Ni2AuZn (P4/mmm)

The starting structure is a calculated one from the Alexandria database (agm002295178).

The geometry is from PBEsol (VASP, 450 eV cutoff) under symmetry constraints. Single-point runs followed with MVS (VASP). Values from the machine-learned potential PET-OMat-S and r2SCAN (our DFT code) follow a separate relaxation.

Computing times, on virtual CPUs of a shared AMD EPYC server
Method | k-points | One run
PBEsol (VASP) | 10×10×10 | not given
r2SCAN (our DFT code) | 10×10×10 | 44 s on 1 CPU
MVS (VASP) | 10×10×10 | not given
HISS (our DFT code) | 8×8×8 | 74 s on 6 CPUs
HSE06 (our DFT code) | 8×8×8 | 82 s on 6 CPUs
PET-OMat-S | n/a | under 1 s on 1 CPU
PBEsol+DMFT (w2dynamics) | 18×18×18 | not given
One run is the wall time to compute the 4-atom cell from scratch, at fixed geometry with those k-points, plus any analysis of its bands, orbitals and charges, which differs between methods. DMFT's k-points and times are for primitive cells, which can have fewer atoms, and one run covers its bands and all the iterations of its loop.

The Fermi velocity is from interpolated bands, which at times puts it 10 to 20% too low. MVS is the meta-GGA “made very simple”, a forerunner of SCAN. The density of states is a broadened average over interpolated bands, and can be 20% or more from the value at the Fermi level itself. The spins were started parallel, and another order may lie lower. The k-mesh alone can make changes of about 3% in the density of states, so its trend here is hardly resolved.

data_Ni2AuZn
_symmetry_space_group_name_H-M 'P4/mmm'
_symmetry_Int_Tables_number 123
_cell_length_a 3.759
_cell_length_b 3.759
_cell_length_c 3.582
_cell_angle_alpha 90
_cell_angle_beta 90
_cell_angle_gamma 90
loop_
_atom_site_label
_atom_site_fract_x
_atom_site_fract_y
_atom_site_fract_z
Ni1 0 0.5 0.5
Zn1 0.5 0.5 0
Au1 0 0 0

Property | PBEsol | PET-OMat-S | r2SCAN | MVS
Formation energy (eV/atom) | −0.123 | −0.114 | −0.086 | n/a
Spin moment per atom (μB) | 0.12 | n/a | 0.18 | 0.17
Volume per atom (Å³) | 12.65 | 13.24 | 12.83 | n/a
Bulk modulus (GPa) | n/a | 154 | 178 | n/a
Density of states at E_F (states/eV per atom) | 0.96 | n/a | 0.76 | 0.84
Shear modulus (GPa) | n/a | 48 | 68 | n/a
Debye temperature from elasticity (K) | n/a | 284 | 334 | n/a
Highest phonon at Γ (cm⁻¹) | n/a | 230 | 242 | n/a
Mean Fermi velocity (10⁵ m/s) | 2.7 | n/a | 3.1 | 2.9

It has no band gap in PBEsol, and the states at the Fermi level are mainly Ni d. Dynamical mean-field theory (PBEsol+DMFT in w2dynamics; U = 8.5 eV and J = 0.93 eV on Ni d) describes the paramagnet at 600 K. Such results depend on U and J. The paramagnet is a Fermi liquid. It has a mass enhancement of 2.0 and no large unscreened d moment.

At 0 K, PBEsol in our DFT code finds no imaginary vibration at the zone centre.